Tetragonal Sr2GeSiN4 from first principles

Sr2GeSiN4 was built from Ca2GeSiN4 (I-4) by replacing Ca by Sr.

How was it computed?
The geometry is from r2SCAN (our DFT code, 500 eV cutoff) under symmetry constraints. Single-point runs followed with the hybrid HSE06 (our DFT code) and LDA+SOC (VASP). Values from PBEsol (our DFT code) follow a separate relaxation.

Computing times, on virtual CPUs of a shared AMD EPYC server
Method | k-points | One run
r2SCAN (our DFT code) | 7×7×7 | 64 s on 1 CPU
PBEsol (our DFT code) | 7×7×7 | 27 s on 1 CPU
LDA+SOC (VASP) | 7×7×7 | not given
r2SCAN+D3(BJ) (our DFT code) | 7×7×7 | 30 s on 1 CPU
TASK (GPAW) | 7×7×7 | not given
B3PW91 (VASP) | 4×4×4 | not given
HSE06 (our DFT code) | 4×4×4 | 54 s on 1 CPU
RPA@r2SCAN (VASP) | n/a | not given
HSE06+BSE (VASP) | 6×6×6 | not given
One run is the wall time to compute the 8-atom cell from scratch, at fixed geometry with those k-points, plus any analysis of its bands, orbitals and charges, which differs between methods. The time of a method with +BSE in its name includes its semilocal bands and screening, but not the run whose gap it borrows. The RPA's time for a cell covers about twenty starts of its program, on the primitive cell and several k-meshes, which count as one run.

Where are the atoms?
The crystal is tetragonal (I-4). Its primitive cell in POSCAR format:
Sr2GeSiN4
1.0
-2.7681 2.7681 3.5786
2.7681 -2.7681 3.5786
2.7681 2.7681 -3.5786
N Si Sr Ge
4 1 2 1
Direct
0.6309 0.2336 0.1223
0.4915 0.3691 0.6027
0.1112 0.5085 0.8777
0.7664 0.8888 0.3973
0.75 0.25 0.5
0 0 0
0.25 0.75 0.5
0.5 0.5 0

Sr has 4 N at 2.58 to 2.62 Å; Si has 4 N at 1.76 Å; Ge has 4 N at 1.87 Å.

What is known of its stability?
At 0 K, r2SCAN finds no imaginary vibration at the zone centre. The RPA's numerical error is about 5 meV per atom in a crystal with a clear gap and 15 in one without, or at times three times that, so it doesn't resolve smaller differences. In RPA@r2SCAN (VASP), at the r2SCAN geometry, this crystal's formation energy from the elements is −0.963 eV/atom.

What does the calculation predict?
Property | Method and value
Band gap (eV) | r2SCAN gives 4.01, HSE06 gives 4.71, PBEsol gives 3.40, LDA+SOC gives 3.35
Formation energy (eV/atom) | r2SCAN gives −1.019, PBEsol gives −0.961
Volume per atom (Å³) | r2SCAN gives 13.71, PBEsol gives 13.56
Mean static permittivity | r2SCAN gives 14.1, PBEsol gives 14.9
Bulk modulus (GPa) | PBEsol gives 127
Harmonic-mean electron mass (m_e) | PBEsol gives 0.324

In r2SCAN the gap is indirect; the valence edge is mainly N p; the conduction edge is mainly Sr s and N s. Excitons were added by the Bethe-Salpeter equation (HSE06+BSE, in VASP), on r2SCAN bands moved rigidly to the gap of HSE06. The equation's k-mesh and limited bands can put its refractive index 5% off, or 10% near the absorption edge. HSE06's gap is often 1 to 3 eV too narrow in a wide-gap crystal, and about 1 eV in a thin film, which puts the excitons too low by as much, and an index up to 15% too high. In HSE06+BSE, the mean refractive index at 589 nm is 2.37. The cohesive energies that follow leave out zero-point motion and spin-orbit coupling. Auxiliary-field quantum Monte Carlo (AFQMC, in our DFT code with VASP) gives a cohesive energy of 4.95 ± 0.07 eV/atom at the r2SCAN geometry, while PBEsol gives 5.26, r2SCAN gives 4.91, Hartree-Fock gives 2.74 and the RPA on Hartree-Fock's orbitals gives 4.50.